Computed properties of MgLaCuGa (F-43m)

This crystal was derived from CaLaCuGa (F-43m) by replacing Ca by Mg.

Method
The geometry is from r2SCAN (our DFT code, 500 eV cutoff) under symmetry constraints. Values from the hybrid HSE06 (our DFT code) follow a separate relaxation.

Computing times, on virtual CPUs of a shared AMD EPYC server
Method | k-points | One run
r2SCAN (our DFT code) | 9×9×9 | 25 s on 1 CPU
MS2 (VASP) | 9×9×9 | not given
MS-B86bl (VASP) | 9×9×9 | not given
HSE06 (our DFT code) | 7×7×7 | 49 s on 2 CPUs
One run is the wall time to compute the 4-atom cell from scratch, at fixed geometry with those k-points, plus any analysis of its bands, orbitals and charges, which differs between methods.

The plasma energy is the unscreened one, from the bands' slopes on the Fermi surface, which was sampled on a fine grid of its own, and not on the k-mesh. It is not the plasmon's energy, which is shifted by transitions between bands. Among metals that have been measured, Drude fits to optical data mostly come within 10% of such values for simple and noble metals. They are up to about 40% lower for transition metals and their compounds, and lower still for strongly correlated ones. The resistivity is only the part that phonons cause in a perfect, ordered crystal, by the Boltzmann equation with harmonic phonons and no thermal expansion. In tests, half of 74 compounds measured 1.1 to 2 times r2SCAN's value, or 1.2 to 2.1 times PBEsol's, in part from their defects. A quarter measured more, carbides often several times as much, and a few about a third less than was computed. HSE06 tends to make a metal's bands too wide and its moments too large, so a GGA is often nearer to measurement.

Structure
data_MgLaCuGa
_symmetry_space_group_name_H-M 'F-43m'
_symmetry_Int_Tables_number 216
_cell_length_a 6.995
_cell_length_b 6.995
_cell_length_c 6.995
_cell_angle_alpha 90
_cell_angle_beta 90
_cell_angle_gamma 90
loop_
_atom_site_label
_atom_site_fract_x
_atom_site_fract_y
_atom_site_fract_z
Mg1 0 0 0
Cu1 0.25 0.25 0.25
Ga1 0.25 0.25 0.75
La1 0 0 0.5

Stability
At 0 K, r2SCAN finds no imaginary vibration in a supercell of 32 atoms.

Properties
Formation energy (eV/atom): r2SCAN gives −0.334, HSE06 gives −0.384
Volume per atom (Å³): r2SCAN gives 21.39, HSE06 gives 21.66
Resistivity from phonons at 300 K (mean over directions), in μΩ cm: r2SCAN gives 29.9
Drude plasma energy (mean over directions), in eV: r2SCAN gives 4.96

It has no band gap in r2SCAN, and the states at the Fermi level are mainly La d and Ga p. It has none in HSE06 either.